Relaxed structures: Ga4Al2BP7

One point defect at a time was put into Ga4Al2BP7: B-on-P antisite (site 1 of 7); Ga vacancy (site 3 of 4). The perfect cell has 56 atoms. Its lattice was held, and the atoms relaxed.

Ga4Al2BP7 (R3m), relaxed in SOGGA (VASP):
{"group": "R3m", "cell": {"a": 3.752, "c": 64.777}, "sites": [["Al", "3a", 0, 0, 0.142], ["Al", "3a", 0, 0, 0.5736], ["B", "3a", 0, 0, 0.999], ["Ga", "3a", 0, 0, 0.2894], ["Ga", "3a", 0, 0, 0.4261], ["Ga", "3a", 0, 0, 0.7108], ["Ga", "3a", 0, 0, 0.8578], ["P", "3a", 0, 0, 0.1056], ["P", "3a", 0, 0, 0.2533], ["P", "3a", 0, 0, 0.3901], ["P", "3a", 0, 0, 0.5373], ["P", "3a", 0, 0, 0.6746], ["P", "3a", 0, 0, 0.8217], ["P", "3a", 0, 0, 0.9688]]}

Ga4Al2BP7 (R3m), relaxed in r2SCAN+D4 (our DFT code):
{"group": "R3m", "cell": {"a": 3.763, "c": 64.817}, "sites": [["Al", "3a", 0, 0, 0.4264], ["Al", "3a", 0, 0, 0.8579], ["B", "3a", 0, 0, 0.0012], ["Ga", "3a", 0, 0, 0.1422], ["Ga", "3a", 0, 0, 0.2891], ["Ga", "3a", 0, 0, 0.5737], ["Ga", "3a", 0, 0, 0.7108], ["P", "3a", 0, 0, 0.0314], ["P", "3a", 0, 0, 0.1784], ["P", "3a", 0, 0, 0.3253], ["P", "3a", 0, 0, 0.4627], ["P", "3a", 0, 0, 0.6098], ["P", "3a", 0, 0, 0.7469], ["P", "3a", 0, 0, 0.8942]]}

Ga4Al2BP7 (R3m), relaxed in HSE06 (our DFT code):
{"group": "R3m", "cell": {"a": 3.781, "c": 65.113}, "sites": [["Al", "3a", 0, 0, 0.4264], ["Al", "3a", 0, 0, 0.8578], ["B", "3a", 0, 0, 0.0013], ["Ga", "3a", 0, 0, 0.1422], ["Ga", "3a", 0, 0, 0.2891], ["Ga", "3a", 0, 0, 0.5736], ["Ga", "3a", 0, 0, 0.7108], ["P", "3a", 0, 0, 0.0314], ["P", "3a", 0, 0, 0.1784], ["P", "3a", 0, 0, 0.3254], ["P", "3a", 0, 0, 0.4627], ["P", "3a", 0, 0, 0.6098], ["P", "3a", 0, 0, 0.747], ["P", "3a", 0, 0, 0.8941]]}

A neutral B-on-P antisite (site 1 of 7) in Ga4Al2BP7 (R3m), 56-atom cell, relaxed in r2SCAN (our DFT code) (doubtful: the result may have an error that comes from the set-up or the analysis):
{"group": "R3m", "cell": {"a": 7.557, "c": 65.053}, "sites": [["Al", "3a", 0, 0, 0.0746], ["Al", "3a", 0, 0, 0.6423], ["Al", "9b", 0.0014, 0.5007, 0.0737], ["Al", "9b", 0.1667, 0.3334, 0.9755], ["B", "3a", 0, 0, 0.4707], ["B", "3a", 0, 0, 0.4963], ["B", "9b", 0.0065, 0.5032, 0.4982], ["Ga", "3a", 0, 0, 0.2105], ["Ga", "3a", 0, 0, 0.3579], ["Ga", "3a", 0, 0, 0.7891], ["Ga", "3a", 0, 0, 0.9263], ["Ga", "9b", 0.1668, 0.3337, 0.2595], ["Ga", "9b", 0.1672, 0.3343, 0.6914], ["Ga", "9b", 0.1673, 0.3345, 0.5437], ["Ga", "9b", 0.1819, 0.3638, 0.1233], ["P", "3a", 0, 0, 0.0379], ["P", "3a", 0, 0, 0.1744], ["P", "3a", 0, 0, 0.3216], ["P", "3a", 0, 0, 0.6058], ["P", "3a", 0, 0, 0.7529], ["P", "3a", 0, 0, 0.8903], ["P", "9b", 0.0002, 0.5001, 0.0373], ["P", "9b", 0.1669, 0.3337, 0.9391], ["P", "9b", 0.1669, 0.3338, 0.2233], ["P", "9b", 0.1669, 0.3338, 0.6551], ["P", "9b", 0.1675, 0.335, 0.8016], ["P", "9b", 0.1677, 0.3353, 0.087], ["P", "9b", 0.1694, 0.3387, 0.5076]]}

A neutral B-on-P antisite (site 1 of 7) in Ga4Al2BP7 (R3m), 56-atom cell, relaxed in PBEsol (our DFT code) (doubtful: the result may have an error that comes from the set-up or the analysis):
{"group": "R3m", "cell": {"a": 7.532, "c": 64.925}, "sites": [["Al", "3a", 0, 0, 0.1422], ["Al", "3a", 0, 0, 0.5747], ["Al", "9b", 0.0016, 0.5008, 0.5738], ["Al", "9b", 0.1667, 0.3334, 0.4754], ["B", "3a", 0, 0, 0.9709], ["B", "3a", 0, 0, 0.9965], ["B", "9b", 0.0054, 0.5027, 0.9983], ["Ga", "3a", 0, 0, 0.2893], ["Ga", "3a", 0, 0, 0.4262], ["Ga", "3a", 0, 0, 0.7103], ["Ga", "3a", 0, 0, 0.8579], ["Ga", "9b", 0.1669, 0.3337, 0.7593], ["Ga", "9b", 0.1672, 0.3345, 0.1914], ["Ga", "9b", 0.1673, 0.3346, 0.0435], ["Ga", "9b", 0.1831, 0.3663, 0.6235], ["P", "3a", 0, 0, 0.1057], ["P", "3a", 0, 0, 0.2531], ["P", "3a", 0, 0, 0.3902], ["P", "3a", 0, 0, 0.538], ["P", "3a", 0, 0, 0.6742], ["P", "3a", 0, 0, 0.8217], ["P", "9b", 0.0002, 0.5001, 0.5374], ["P", "9b", 0.1669, 0.3337, 0.439], ["P", "9b", 0.1669, 0.3338, 0.1551], ["P", "9b", 0.1669, 0.3339, 0.7232], ["P", "9b", 0.1677, 0.3354, 0.5873], ["P", "9b", 0.1681, 0.3361, 0.3017], ["P", "9b", 0.1688, 0.3377, 0.0074]]}

A neutral B-on-P antisite (site 1 of 7) in Ga4Al2BP7 (R3m), 56-atom cell, relaxed in SOGGA (VASP) (doubtful: the result may have an error that comes from the set-up or the analysis):
{"group": "R3m", "cell": {"a": 7.503, "c": 64.777}, "sites": [["Al", "3a", 0, 0, 0.1422], ["Al", "3a", 0, 0, 0.5747], ["Al", "9b", 0.0017, 0.5008, 0.5738], ["Al", "9b", 0.1667, 0.3334, 0.4753], ["B", "3a", 0, 0, 0.971], ["B", "3a", 0, 0, 0.9967], ["B", "9b", 0.0048, 0.5024, 0.9984], ["Ga", "3a", 0, 0, 0.2894], ["Ga", "3a", 0, 0, 0.4261], ["Ga", "3a", 0, 0, 0.7103], ["Ga", "3a", 0, 0, 0.8579], ["Ga", "9b", 0.1669, 0.3338, 0.7592], ["Ga", "9b", 0.1673, 0.3345, 0.1914], ["Ga", "9b", 0.1673, 0.3346, 0.0435], ["Ga", "9b", 0.1834, 0.3668, 0.6236], ["P", "3a", 0, 0, 0.1057], ["P", "3a", 0, 0, 0.2532], ["P", "3a", 0, 0, 0.3901], ["P", "3a", 0, 0, 0.538], ["P", "3a", 0, 0, 0.6742], ["P", "3a", 0, 0, 0.8217], ["P", "9b", 0.0002, 0.5001, 0.5373], ["P", "9b", 0.1669, 0.3338, 0.4389], ["P", "9b", 0.1669, 0.3339, 0.1552], ["P", "9b", 0.167, 0.3339, 0.7232], ["P", "9b", 0.1677, 0.3354, 0.5874], ["P", "9b", 0.1683, 0.3365, 0.3018], ["P", "9b", 0.1686, 0.3371, 0.0074]]}

A neutral B-on-P antisite (site 1 of 7) in Ga4Al2BP7 (R3m), 56-atom cell, relaxed in r2SCAN+D4 (our DFT code) (doubtful: the result may have an error that comes from the set-up or the analysis):
{"group": "R3m", "cell": {"a": 7.527, "c": 64.817}, "sites": [["Al", "3a", 0, 0, 0.4254], ["Al", "3a", 0, 0, 0.8577], ["Al", "9b", 0, 0.5, 0.8578], ["Al", "9b", 0.1673, 0.3347, 0.7596], ["B", "3a", 0, 0, 0.0036], ["B", "3a", 0, 0, 0.0292], ["B", "9b", 0.1695, 0.339, 0.3351], ["Ga", "3a", 0, 0, 0.1421], ["Ga", "3a", 0, 0, 0.2895], ["Ga", "3a", 0, 0, 0.5737], ["Ga", "3a", 0, 0, 0.7108], ["Ga", "9b", 0.0003, 0.5002, 0.5739], ["Ga", "9b", 0.0011, 0.5005, 0.142], ["Ga", "9b", 0.0011, 0.5006, 0.2896], ["Ga", "9b", 0.0306, 0.5153, 0.71], ["P", "3a", 0, 0, 0.1784], ["P", "3a", 0, 0, 0.3256], ["P", "3a", 0, 0, 0.4621], ["P", "3a", 0, 0, 0.6097], ["P", "3a", 0, 0, 0.7471], ["P", "3a", 0, 0, 0.8942], ["P", "9b", 0.0003, 0.5002, 0.8942], ["P", "9b", 0.0005, 0.5002, 0.61], ["P", "9b", 0.0005, 0.5002, 0.1783], ["P", "9b", 0.002, 0.501, 0.0317], ["P", "9b", 0.002, 0.501, 0.7463], ["P", "9b", 0.0047, 0.5024, 0.3258], ["P", "9b", 0.1667, 0.3335, 0.796]]}

A neutral B-on-P antisite (site 1 of 7) in Ga4Al2BP7 (R3m), 56-atom cell, relaxed in HSE06 (our DFT code) (doubtful: the result may have an error that comes from the set-up or the analysis):
{"group": "R3m", "cell": {"a": 7.562, "c": 65.113}, "sites": [["Al", "3a", 0, 0, 0.3577], ["Al", "3a", 0, 0, 0.9255], ["Al", "9b", 0.1667, 0.3334, 0.6912], ["Al", "9b", 0.1672, 0.3344, 0.2597], ["B", "3a", 0, 0, 0.5034], ["B", "3a", 0, 0, 0.5289], ["B", "9b", 0.1691, 0.3383, 0.835], ["Ga", "3a", 0, 0, 0.0737], ["Ga", "3a", 0, 0, 0.2108], ["Ga", "3a", 0, 0, 0.6421], ["Ga", "3a", 0, 0, 0.7894], ["Ga", "9b", 0.0004, 0.5002, 0.0738], ["Ga", "9b", 0.0007, 0.5003, 0.7895], ["Ga", "9b", 0.001, 0.5005, 0.642], ["Ga", "9b", 0.0282, 0.5141, 0.2101], ["P", "3a", 0, 0, 0.1099], ["P", "3a", 0, 0, 0.2471], ["P", "3a", 0, 0, 0.3941], ["P", "3a", 0, 0, 0.6785], ["P", "3a", 0, 0, 0.8257], ["P", "3a", 0, 0, 0.9621], ["P", "9b", 0.0003, 0.5001, 0.3943], ["P", "9b", 0.0003, 0.5002, 0.1101], ["P", "9b", 0.0005, 0.5002, 0.6783], ["P", "9b", 0.0011, 0.5006, 0.5315], ["P", "9b", 0.0021, 0.501, 0.2464], ["P", "9b", 0.0047, 0.5023, 0.8259], ["P", "9b", 0.1667, 0.3335, 0.296]]}

A neutral Ga vacancy (site 3 of 4) in Ga4Al2BP7 (R3m), 56-atom cell, spin-polarized, relaxed in r2SCAN (our DFT code):
{"group": "R3m", "cell": {"a": 7.557, "c": 65.053}, "sites": [["Al", "3a", 0, 0, 0.0735], ["Al", "3a", 0, 0, 0.6422], ["Al", "9b", 0.0001, 0.5001, 0.0735], ["Al", "9b", 0.0007, 0.5004, 0.6414], ["B", "3a", 0, 0, 0.499], ["B", "9b", 0.0006, 0.5003, 0.4989], ["Ga", "3a", 0, 0, 0.2111], ["Ga", "3a", 0, 0, 0.3574], ["Ga", "3a", 0, 0, 0.7891], ["Ga", "9b", 0.0001, 0.5001, 0.7892], ["Ga", "9b", 0.0006, 0.5003, 0.2115], ["Ga", "9b", 0.0024, 0.5012, 0.9268], ["Ga", "9b", 0.1667, 0.3334, 0.691], ["P", "3a", 0, 0, 0.0372], ["P", "3a", 0, 0, 0.1749], ["P", "3a", 0, 0, 0.3213], ["P", "3a", 0, 0, 0.4688], ["P", "3a", 0, 0, 0.6058], ["P", "3a", 0, 0, 0.753], ["P", "3a", 0, 0, 0.8899], ["P", "9b", 0.0003, 0.5002, 0.0372], ["P", "9b", 0.0003, 0.5002, 0.8905], ["P", "9b", 0.0004, 0.5002, 0.4687], ["P", "9b", 0.0154, 0.5077, 0.6052], ["P", "9b", 0.1667, 0.3335, 0.0864], ["P", "9b", 0.1671, 0.3342, 0.6548], ["P", "9b", 0.1673, 0.3347, 0.5083]]}

A neutral Ga vacancy (site 3 of 4) in Ga4Al2BP7 (R3m), 56-atom cell, spin-polarized, relaxed in PBEsol (our DFT code):
{"group": "R3m", "cell": {"a": 7.532, "c": 64.925}, "sites": [["Al", "3a", 0, 0, 0.0736], ["Al", "3a", 0, 0, 0.6419], ["Al", "9b", 0.0007, 0.5004, 0.0733], ["Al", "9b", 0.0026, 0.5013, 0.6406], ["B", "3a", 0, 0, 0.4996], ["B", "9b", 0.0016, 0.5008, 0.4992], ["Ga", "3a", 0, 0, 0.2112], ["Ga", "3a", 0, 0, 0.3567], ["Ga", "3a", 0, 0, 0.7892], ["Ga", "9b", 0.0052, 0.5026, 0.9268], ["Ga", "9b", 0.1667, 0.3335, 0.1229], ["Ga", "9b", 0.1669, 0.3338, 0.6908], ["Ga", "9b", 0.1698, 0.3396, 0.5452], ["P", "3a", 0, 0, 0.0372], ["P", "3a", 0, 0, 0.1749], ["P", "3a", 0, 0, 0.3204], ["P", "3a", 0, 0, 0.4694], ["P", "3a", 0, 0, 0.6056], ["P", "3a", 0, 0, 0.753], ["P", "3a", 0, 0, 0.8928], ["P", "9b", 0.0008, 0.5004, 0.4691], ["P", "9b", 0.0012, 0.5006, 0.0369], ["P", "9b", 0.0295, 0.5148, 0.6042], ["P", "9b", 0.1669, 0.3338, 0.0867], ["P", "9b", 0.1669, 0.3338, 0.2238], ["P", "9b", 0.1675, 0.3349, 0.6546], ["P", "9b", 0.1681, 0.3363, 0.5085]]}

A neutral Ga vacancy (site 3 of 4) in Ga4Al2BP7 (R3m), 56-atom cell, spin-polarized, relaxed in SOGGA (VASP):
{"group": "R3m", "cell": {"a": 7.503, "c": 64.777}, "sites": [["Al", "3a", 0, 0, 0.0736], ["Al", "3a", 0, 0, 0.6418], ["Al", "9b", 0.001, 0.5005, 0.0733], ["Al", "9b", 0.0034, 0.5017, 0.6403], ["B", "3a", 0, 0, 0.4999], ["B", "9b", 0.0017, 0.5008, 0.4994], ["Ga", "3a", 0, 0, 0.2112], ["Ga", "3a", 0, 0, 0.3564], ["Ga", "3a", 0, 0, 0.7892], ["Ga", "9b", 0.0064, 0.5032, 0.9269], ["Ga", "9b", 0.1668, 0.3336, 0.123], ["Ga", "9b", 0.167, 0.334, 0.6907], ["Ga", "9b", 0.1705, 0.3411, 0.5454], ["P", "3a", 0, 0, 0.0372], ["P", "3a", 0, 0, 0.175], ["P", "3a", 0, 0, 0.32], ["P", "3a", 0, 0, 0.4696], ["P", "3a", 0, 0, 0.6055], ["P", "3a", 0, 0, 0.7531], ["P", "3a", 0, 0, 0.8935], ["P", "9b", 0.001, 0.5005, 0.4692], ["P", "9b", 0.0017, 0.5008, 0.0368], ["P", "9b", 0.0351, 0.5176, 0.6038], ["P", "9b", 0.167, 0.3339, 0.2239], ["P", "9b", 0.167, 0.334, 0.0868], ["P", "9b", 0.1677, 0.3354, 0.6546], ["P", "9b", 0.1683, 0.3365, 0.5087]]}

A neutral Ga vacancy (site 3 of 4) in Ga4Al2BP7 (R3m), 56-atom cell, spin-polarized, relaxed in r2SCAN+D4 (our DFT code):
{"group": "R3m", "cell": {"a": 7.527, "c": 64.817}, "sites": [["Al", "3a", 0, 0, 0.3579], ["Al", "3a", 0, 0, 0.9265], ["Al", "9b", 0.1668, 0.3337, 0.2599], ["Al", "9b", 0.1674, 0.3348, 0.6922], ["B", "3a", 0, 0, 0.5008], ["B", "9b", 0.1671, 0.3342, 0.8343], ["Ga", "3a", 0, 0, 0.2109], ["Ga", "3a", 0, 0, 0.6429], ["Ga", "3a", 0, 0, 0.7888], ["Ga", "9b", 0.0002, 0.5001, 0.6425], ["Ga", "9b", 0.0004, 0.5002, 0.7884], ["Ga", "9b", 0.1667, 0.3334, 0.544], ["Ga", "9b", 0.1684, 0.3368, 0.4064], ["P", "3a", 0, 0, 0.1095], ["P", "3a", 0, 0, 0.247], ["P", "3a", 0, 0, 0.3942], ["P", "3a", 0, 0, 0.531], ["P", "3a", 0, 0, 0.6791], ["P", "3a", 0, 0, 0.8251], ["P", "3a", 0, 0, 0.9627], ["P", "9b", 0.0003, 0.5001, 0.2468], ["P", "9b", 0.0011, 0.5005, 0.6786], ["P", "9b", 0.0017, 0.5009, 0.8249], ["P", "9b", 0.1668, 0.3336, 0.4427], ["P", "9b", 0.1669, 0.3339, 0.8645], ["P", "9b", 0.167, 0.334, 0.2962], ["P", "9b", 0.177, 0.3539, 0.7284]]}

A neutral Ga vacancy (site 3 of 4) in Ga4Al2BP7 (R3m), 56-atom cell, spin-polarized, relaxed in HSE06 (our DFT code):
{"group": "R3m", "cell": {"a": 7.562, "c": 65.113}, "sites": [["Al", "3a", 0, 0, 0.3577], ["Al", "3a", 0, 0, 0.9264], ["Al", "9b", 0.1667, 0.3334, 0.2598], ["Al", "9b", 0.1668, 0.3336, 0.6916], ["B", "3a", 0, 0, 0.5011], ["B", "9b", 0.1669, 0.3338, 0.8345], ["Ga", "3a", 0, 0, 0.2108], ["Ga", "3a", 0, 0, 0.6423], ["Ga", "3a", 0, 0, 0.7891], ["Ga", "9b", 0.0001, 0.5001, 0.6423], ["Ga", "9b", 0.1667, 0.3334, 0.4068], ["Ga", "9b", 0.1667, 0.3335, 0.5441], ["Ga", "9b", 0.1673, 0.3347, 0.1221], ["P", "3a", 0, 0, 0.1105], ["P", "3a", 0, 0, 0.247], ["P", "3a", 0, 0, 0.3941], ["P", "3a", 0, 0, 0.5312], ["P", "3a", 0, 0, 0.6785], ["P", "3a", 0, 0, 0.8253], ["P", "3a", 0, 0, 0.9627], ["P", "9b", 0.0001, 0.5001, 0.2469], ["P", "9b", 0.0007, 0.5003, 0.6785], ["P", "9b", 0.0012, 0.5006, 0.8253], ["P", "9b", 0.1667, 0.3334, 0.296], ["P", "9b", 0.1668, 0.3336, 0.8646], ["P", "9b", 0.1668, 0.3337, 0.443], ["P", "9b", 0.1714, 0.3429, 0.7278]]}
